Relaxed structures: Al4N3P

One point defect at a time was put into strained Al4N3P: Al vacancy (site 1 of 4); Al vacancy (site 3 of 4); Al vacancy (site 4 of 4). The perfect cell has 32 atoms. Its lattice was held, and the atoms relaxed.

Al4N3P (Pm), under +1.5% of biaxial strain in the (001) plane (on the ordered crystal's own axes), relaxed in PBE (VASP):
{"group": "Pm", "cell": {"a": 5.407, "b": 3.349, "c": 5.732, "beta": 90.5}, "sites": [["Al", "1a", 0.5219, 0, 0.7951], ["Al", "1a", 0.9371, 0, 0.1675], ["Al", "1b", 0.0178, 0.5, 0.6667], ["Al", "1b", 0.5274, 0.5, 0.3733], ["N", "1a", 0.8835, 0, 0.8177], ["N", "1b", 0.3861, 0.5, 0.6712], ["N", "1b", 0.877, 0.5, 0.3467], ["P", "1a", 0.3693, 0, 0.1618]]}

A neutral Al vacancy (site 1 of 4) in Al4N3P (Pm), under +1.5% of biaxial strain in the (001) plane (on the ordered crystal's own axes), 32-atom cell, spin-polarized, relaxed in PBE (VASP):
31
Lattice="-5.354 0 -5.735 5.4601 0 -5.7289 -5.407 -6.698 -0.003" pbc="T T T"
Al -5.633 -6.668 -10.519
P -3.218 -3.874 -10.382
N -0.556 -1.682 -9.507
Al -2.438 -1.848 -9.299
Al -5.295 -5.023 -7.635
N -3.262 -1.679 -7.608
Al 0.146 -1.67 -7.648
N 2.145 -1.67 -7.605
N -3.393 -5.023 -7.441
Al -2.537 -6.632 -6.96
Al -2.537 -3.415 -6.96
Al -7.97 -6.679 -6.883
N -0.562 -3.361 -6.794
N -6.025 -3.327 -6.79
N -0.618 -0.022 -6.787
Al -5.693 -6.668 -4.814
Al -5.693 -3.379 -4.814
Al -0.279 -3.379 -4.784
P -3.343 -3.176 -4.821
P 2.064 -0.173 -4.818
P -8.678 -6.173 -4.653
N -5.781 -5.023 -3.853
N -0.7 -5.023 -3.76
N -0.609 -1.667 -3.775
Al -2.599 -5.023 -3.646
Al -2.491 -1.501 -3.567
Al -5.31 -5.023 -1.987
N -3.317 -5.023 -1.914
Al 0.093 -1.679 -1.916
N -6.022 -6.686 -1.065
Al -2.616 -3.368 -1.148

A neutral Al vacancy (site 3 of 4) in Al4N3P (Pm), under +1.5% of biaxial strain in the (001) plane (on the ordered crystal's own axes), 32-atom cell, spin-polarized, relaxed in PBE (VASP):
31
Lattice="-5.354 0 -5.735 5.4601 0 -5.7289 -5.407 -6.698 -0.003" pbc="T T T"
Al -0.445 -0.002 -10.583
P -3.327 -3.609 -10.47
N -0.694 -1.671 -9.493
Al -2.579 -1.635 -9.476
Al -2.425 -5.225 -9.097
N -3.21 -1.624 -7.717
Al -5.303 -4.992 -7.638
N -3.41 -4.795 -7.605
N 1.974 -1.963 -7.56
Al 0.104 -1.714 -7.644
Al -2.544 -3.268 -6.931
Al -2.523 -0.011 -6.937
N -6.011 -6.695 -6.766
N -0.625 -3.372 -6.741
N -6.025 -3.34 -6.745
P -3.222 -6.532 -5.214
Al -5.56 -6.685 -4.813
Al -5.781 -3.323 -4.762
Al -0.314 -3.343 -4.768
P -3.396 -2.835 -4.783
P -3.451 -0.376 -4.765
N -0.711 -4.992 -3.762
N -6.017 -5.057 -3.738
Al -2.6 -4.928 -3.668
N -0.521 -1.64 -3.703
Al -2.274 -1.416 -3.039
Al -5.291 -5.075 -1.861
N -3.3 -5.072 -1.939
Al 0.209 -1.646 -1.834
Al -2.626 -3.447 -1.134
N -0.364 -0.023 -1.027

A neutral Al vacancy (site 4 of 4) in Al4N3P (Pm), under +1.5% of biaxial strain in the (001) plane (on the ordered crystal's own axes), 32-atom cell, spin-polarized, relaxed in PBE (VASP):
31
Lattice="-5.354 0 -5.735 5.4601 0 -5.7289 -5.407 -6.698 -0.003" pbc="T T T"
Al -0.213 -0.041 -10.568
P -3.3 -3.165 -10.545
N -0.594 -1.654 -9.466
Al -2.566 -5.023 -9.355
Al -2.457 -1.519 -9.276
Al -5.219 -5.023 -7.611
N -3.239 -5.023 -7.641
Al 0.141 -1.699 -7.609
N 2.126 -1.726 -7.621
N -3.281 -1.623 -7.624
Al -2.524 -3.317 -6.929
Al -2.436 -0.008 -6.88
Al 2.883 -0.032 -6.926
N -5.887 -3.326 -6.811
N -0.48 -0.023 -6.807
N -0.743 -3.016 -6.602
P -3.491 -6.311 -4.821
P -3.491 -3.736 -4.821
Al -5.836 -3.315 -4.839
Al -0.266 -3.308 -4.836
P -3.353 -0.184 -4.813
Al -0.429 -0.034 -4.836
N -6.285 -5.023 -4.185
N -0.46 -5.023 -3.824
N -0.647 -1.695 -3.734
Al -2.51 -1.83 -3.544
Al -2.232 -5.023 -3.381
Al 0.088 -1.65 -1.877
N -2.881 -5.023 -1.745
Al -2.489 -3.341 -1.148
N -0.796 -0.333 -0.87
